Relaxed structures: Rb2BrI

Films of Rb2BrI with (110) faces were cut to different thicknesses. Each has the bulk's composition, and bare surfaces. Indices refer to the conventional cell of the ordered crystal (P4/mmm). On the cubic axes of the simpler crystal in which Br and I aren't told apart, (110) is of the type {100}. The in-plane lattice was held at the bulk's, and all atoms relaxed.

The (110) surface of Rb2BrI (P4/mmm), 7.1 Å film, relaxed in PBEsol (GPAW):
8
Lattice="7.0939 0 0 0 7.0931 0 0 0 16.5499" pbc="T T F"
I 0 6.206 6.37
Rb 0 2.66 6.54
Br 3.547 2.66 6.591
Rb 3.547 6.206 6.627
Rb 3.547 2.66 9.922
Rb 0 6.206 10.01
Br 3.547 6.206 9.959
I 0 2.66 10.18

The (110) surface of Rb2BrI (P4/mmm), 10.6 Å film, relaxed in PBEsol (GPAW):
12
Lattice="7.0939 0 0 0 7.0931 0 0 0 20.0998" pbc="T T F"
I 0 6.206 6.372
Rb 0 2.66 6.452
Br 3.547 2.66 6.64
Rb 3.547 6.206 6.689
I 0 2.66 10.05
Rb 3.547 2.66 10.05
Rb 0 6.206 10.05
Br 3.547 6.206 10.05
Rb 3.547 6.206 13.411
Br 3.547 2.66 13.46
Rb 0 2.66 13.648
I 0 6.206 13.728

The (110) surface of Rb2BrI (P4/mmm), 14.2 Å film, relaxed in PBEsol (GPAW):
16
Lattice="7.0939 0 0 0 7.0931 0 0 0 23.6497" pbc="T T F"
I 0 6.206 6.318
Rb 0 2.66 6.454
Br 3.547 2.66 6.692
Rb 3.547 6.206 6.728
I 0 2.66 10.049
Rb 0 6.206 9.982
Rb 3.547 2.66 10.097
Br 3.547 6.206 10.094
Br 3.547 2.66 13.556
I 0 6.206 13.601
Rb 3.547 6.206 13.553
Rb 0 2.66 13.667
Rb 3.547 2.66 16.922
Br 3.547 6.206 16.958
Rb 0 6.206 17.196
I 0 2.66 17.331

The (110) surface of Rb2BrI (P4/mmm), 17.7 Å film, relaxed in PBEsol (GPAW):
20
Lattice="7.0939 0 0 0 7.0931 0 0 0 27.1996" pbc="T T F"
I 0 6.206 6.322
Rb 0 2.66 6.425
Br 3.547 2.66 6.712
Rb 3.547 6.206 6.764
I 0 2.66 10.006
Rb 0 6.206 9.984
Rb 3.547 2.66 10.127
Br 3.547 6.206 10.136
Rb 0 2.66 13.6
Br 3.547 2.66 13.6
I 0 6.206 13.6
Rb 3.547 6.206 13.6
Rb 3.547 2.66 17.072
Br 3.547 6.206 17.063
I 0 2.66 17.194
Rb 0 6.206 17.215
Rb 3.547 6.206 20.435
Br 3.547 2.66 20.488
Rb 0 2.66 20.775
I 0 6.206 20.878
